Relaxed structures: KCuTe

The outermost plane of K on both faces of a (11-20) film of KCuTe was replaced by Na, Rb or Cs. The film has 15 atoms in its cell. They relaxed, at the in-plane lattice that an earlier step gave it.

A (11-20) film of KCuTe, about 11 Å thick (on the ordered crystal's own axes), relaxed in PBEsol (our DFT code):
15
Lattice="5.0485 0 0 0 7.5968 0 0 0 21.772" pbc="T T F"
Te 2.524 6.233 6.321
K 0 3.875 6.399
Cu 2.524 0.911 7.095
Cu 2.524 5.246 8.62
Te 2.524 2.686 8.742
K 0 7.536 8.684
Cu 2.524 1.319 10.886
K 0 3.892 10.886
Te 2.524 6.387 10.886
Te 2.524 2.686 13.03
K 0 7.536 13.088
Cu 2.524 5.246 13.152
Cu 2.524 0.911 14.677
K 0 3.875 15.373
Te 2.524 6.233 15.451

A (11-20) film of KCuTe, about 11 Å thick (on the ordered crystal's own axes), relaxed in LDA (SIESTA):
15
Lattice="5.0485 0 0 0 7.5968 0 0 0 21.772" pbc="T T F"
Te 2.524 6.209 6.322
K 0 3.911 6.554
Cu 2.524 0.863 7.185
Cu 2.524 5.266 8.633
K 0 7.535 8.705
Te 2.524 2.7 8.765
Cu 2.524 1.316 10.886
K 0 3.893 10.886
Te 2.524 6.395 10.886
Te 2.524 2.7 13.007
Cu 2.524 5.266 13.139
K 0 7.535 13.067
Cu 2.524 0.863 14.587
K 0 3.911 15.218
Te 2.524 6.209 15.45

A (11-20) film of KCuTe, about 11 Å thick (on the ordered crystal's own axes), with Na for the outermost K, relaxed in PBEsol (our DFT code):
15
Lattice="5.0485 0 0 0 7.5968 0 0 0 22.1343" pbc="T T F"
Te 2.524 6.12 6.507
Na 0 4.257 6.955
Cu 2.524 0.815 7.263
Cu 2.524 5.183 8.819
Te 2.524 2.618 8.892
K 0 7.561 8.887
Cu 2.524 1.288 11.067
K 0 3.835 11.067
Te 2.524 6.343 11.067
Te 2.524 2.618 13.242
K 0 7.561 13.248
Cu 2.524 5.183 13.315
Cu 2.524 0.815 14.871
Na 0 4.257 15.179
Te 2.524 6.12 15.627

A (11-20) film of KCuTe, about 11 Å thick (on the ordered crystal's own axes), with Na for the outermost K, relaxed in LDA (SIESTA):
15
Lattice="5.0485 0 0 0 7.5968 0 0 0 22.1343" pbc="T T F"
Te 2.524 6.086 6.504
Na 0 4.31 7.06
Cu 2.524 0.751 7.363
Cu 2.524 5.198 8.832
Te 2.524 2.627 8.912
K 0 7.578 8.918
Cu 2.524 1.287 11.067
K 0 3.834 11.067
Te 2.524 6.351 11.067
Te 2.524 2.627 13.222
K 0 7.578 13.216
Cu 2.524 5.198 13.303
Cu 2.524 0.751 14.771
Na 0 4.31 15.074
Te 2.524 6.086 15.631

A (11-20) film of KCuTe, about 11 Å thick (on the ordered crystal's own axes), with Rb for the outermost K, relaxed in PBEsol (our DFT code):
15
Lattice="5.0485 0 0 0 7.5968 0 0 0 22.1343" pbc="T T F"
Rb 0 3.752 6.392
Te 2.524 6.27 6.497
Cu 2.524 0.937 7.287
Cu 2.524 5.264 8.792
Te 2.524 2.707 8.935
K 0 7.537 8.867
Cu 2.524 1.33 11.067
K 0 3.908 11.067
Te 2.524 6.4 11.067
Te 2.524 2.707 13.2
Cu 2.524 5.264 13.342
K 0 7.537 13.267
Cu 2.524 0.937 14.848
Te 2.524 6.27 15.637
Rb 0 3.752 15.742

A (11-20) film of KCuTe, about 11 Å thick (on the ordered crystal's own axes), with Rb for the outermost K, relaxed in LDA (SIESTA):
15
Lattice="5.0485 0 0 0 7.5968 0 0 0 22.1343" pbc="T T F"
Rb 0 3.775 6.548
Te 2.524 6.253 6.497
Cu 2.524 0.898 7.373
Cu 2.524 5.285 8.803
K 0 7.532 8.886
Te 2.524 2.724 8.962
Cu 2.524 1.323 11.067
K 0 3.91 11.067
Te 2.524 6.405 11.067
Te 2.524 2.724 13.172
K 0 7.532 13.248
Cu 2.524 5.285 13.331
Cu 2.524 0.898 14.762
Rb 0 3.775 15.586
Te 2.524 6.253 15.637

A (11-20) film of KCuTe, about 11 Å thick (on the ordered crystal's own axes), with Cs for the outermost K, relaxed in PBEsol (our DFT code):
15
Lattice="5.0485 0 0 0 7.5968 0 0 0 22.1343" pbc="T T F"
Cs 0 3.623 6.17
Te 2.524 6.305 6.493
Cu 2.524 0.962 7.298
Cu 2.524 5.28 8.784
Te 2.524 2.73 8.945
K 0 7.544 8.873
Cu 2.524 1.344 11.067
K 0 3.924 11.067
Te 2.524 6.416 11.067
Te 2.524 2.73 13.189
K 0 7.544 13.262
Cu 2.524 5.28 13.351
Cu 2.524 0.962 14.836
Te 2.524 6.305 15.641
Cs 0 3.623 15.964

A (11-20) film of KCuTe, about 11 Å thick (on the ordered crystal's own axes), with Cs for the outermost K, relaxed in LDA (SIESTA):
15
Lattice="5.0485 0 0 0 7.5968 0 0 0 22.1343" pbc="T T F"
Cs 0 3.64 6.329
Te 2.524 6.296 6.491
Cu 2.524 0.931 7.382
Cu 2.524 5.301 8.791
K 0 7.535 8.889
Te 2.524 2.747 8.977
Cu 2.524 1.331 11.067
K 0 3.924 11.067
Te 2.524 6.416 11.067
Te 2.524 2.747 13.158
K 0 7.535 13.245
Cu 2.524 5.301 13.344
Cu 2.524 0.931 14.752
Te 2.524 6.296 15.643
Cs 0 3.64 15.805
